La7Co4C9 (C2/m)

The starting structure is that of La7Os4C9 (C2/m), with Os replaced by Co.

Method
VASP relaxed the atoms and the lattice in PBE, with PBE PAW potentials (C, Co, La), a 520 eV cutoff, Gaussian smearing of 0.1 eV and 6×6×3 k-points along the computed cell's own vectors. The spins are collinear and spin–orbit coupling is left out, so no moment has an orbital part. An atom's moment is the part within a sphere round it, so the atoms' moments needn't add up to the cell's.

Computing times, on virtual CPUs of a shared Intel Xeon server
Method | k-points | Work | Runs | Total CPU time
PBE (VASP) | 6×6×3 | 1 cell of 20 atoms, relaxed | 6 | 11 h
A total includes any relaxation, mostly from another method's geometry, and further runs for band edges, spin states, other properties or references, whose cells and meshes can differ.

The PBE formation energy is against the pure elements, each relaxed by the same method, and has no fitted corrections. In a test on known compounds, such values lay typically 0.05 eV per atom from measured enthalpies, and over 0.18 in one case of ten. It doesn't show whether the crystal is stable against other compounds.

Structure
The crystal is monoclinic, C2/m (No. 12), with a = 11.723 Å, b = 5.409 Å, c = 11.497 Å, β = 112.1°. These and the sites are of the conventional cell, and the computed one has 20 atoms.

Element | Site | Position | Spin moment in PBE (μB)
C | 4i | 0.6074, 0, 0.2964 | 0.00
C | 4i | 0.0991, 0, 0.8333 | 0.00
C | 4i | 0.3894, 0, 0.3891 | 0.00
C | 4i | 0.7810, 0, 0.1400 | 0.00
C | 2b | 0, 1/2, 0 | 0.00
Co | 4i | 0.6301, 0, 0.1460 | 0.00
Co | 4i | 0.5593, 0, 0.4309 | 0.00
La | 4i | 0.3684, 0, 0.1530 | 0.00
La | 4i | 0.1448, 0, 0.3180 | 0.00
La | 4i | 0.1448, 0, 0.6137 | 0.00
La | 2a | 0, 0, 0 | 0.00

Results
Net spin moment of the 20-atom cell: PBE gives 0.00 μB
Formation energy: PBE gives −0.181 eV/atom
Volume: PBE gives 16.88 Å³ per atom

In PBE the state given has no atom with a moment of 0.1 μB or more, and no gap or one of under 0.1 eV. Its spins started with sizes of 2.5 μB on Co. The crystal was first relaxed from a start with parallel spins, and two other patterns of signs were then tried at that geometry. Both ended with much the same moments as the first. An order that wasn't tried may lie lower. The relaxation kept the symmetry of the atoms and their starting spins. Any distortions of under 0.02 Å were then averaged out.